Crystal record: Mo2Fe3Al (P4/mmm)

This crystal was built from V2Fe3Al (P4/mmm) by replacing V by Ti, then replacing Ti by Mo.

Method
Structure relaxed by PBEsol in the program GPAW. Relaxed separately: the machine-learned potential PET-OMat-S and r2SCAN (VASP).

Computing times, on virtual CPUs of a shared Intel Xeon server
Method | k-points | One run
PBEsol (GPAW) | 14×14×5 | 2.4 min on 8 CPUs
OFR2 (VASP) | 14×14×5 | not given
r2SCAN (VASP) | 14×14×5 | not given
PET-OMat-S | n/a | under 1 s on 1 CPU
PBEsol+DMFT (w2dynamics) | 18×18×6 | not given
One run is the wall time to compute the 6-atom cell from scratch, at fixed geometry with those k-points, plus any analysis of its bands, orbitals and charges, which differs between methods. DMFT's k-points and times are for primitive cells, which can have fewer atoms, and one run covers its bands and all the iterations of its loop.

The density of states is a broadened average over interpolated bands, and can be 20% or more from the value at the Fermi level itself. Bulk Mo2Fe3Al was computed with parallel spins. At its relaxed geometry under PBEsol, one antiparallel start ends within 15 meV per magnetic atom, so the true order is left open.

Structure
The crystal is tetragonal (P4/mmm). Its primitive cell in extended XYZ format, in Å:
6
Lattice="0 2.0468 -2.0468 0 2.0468 2.0468 8.9485 0 0" pbc="T T T"
Al 4.474 0 0
Mo 1.56 0 0
Mo 7.388 0 0
Fe 0 2.047 0
Fe 3.028 2.047 0
Fe 5.92 2.047 0

Properties
Property | PBEsol | PET-OMat-S | r2SCAN
Formation energy (eV/atom) | −0.085 | −0.057 | n/a
Spin moment per atom (μB) | 0.38 | n/a | 0.56
Volume per atom (Å³) | 12.50 | 12.89 | n/a
Bulk modulus (GPa) | n/a | 176 | n/a
Density of states at E_F (states/eV per atom) | 0.75 | n/a | 0.70

It has no band gap in PBEsol, and the states at the Fermi level are mainly Fe d and Mo d. Dynamical mean-field theory (PBEsol+DMFT in w2dynamics; U = 6.6 eV and J = 0.82 eV on Fe d; U = 3.2 eV and J = 0.53 eV on Mo d) describes the paramagnet at 600 K. Such results depend on U and J. The paramagnet is a bad metal, in which d electrons of Fe scatter too strongly to form quasiparticles, so it has no mass enhancement. It has unscreened d moments of up to 1.7 μB.

Stability
At 0 K, PET-OMat-S finds no imaginary vibration in a supercell of 24 atoms.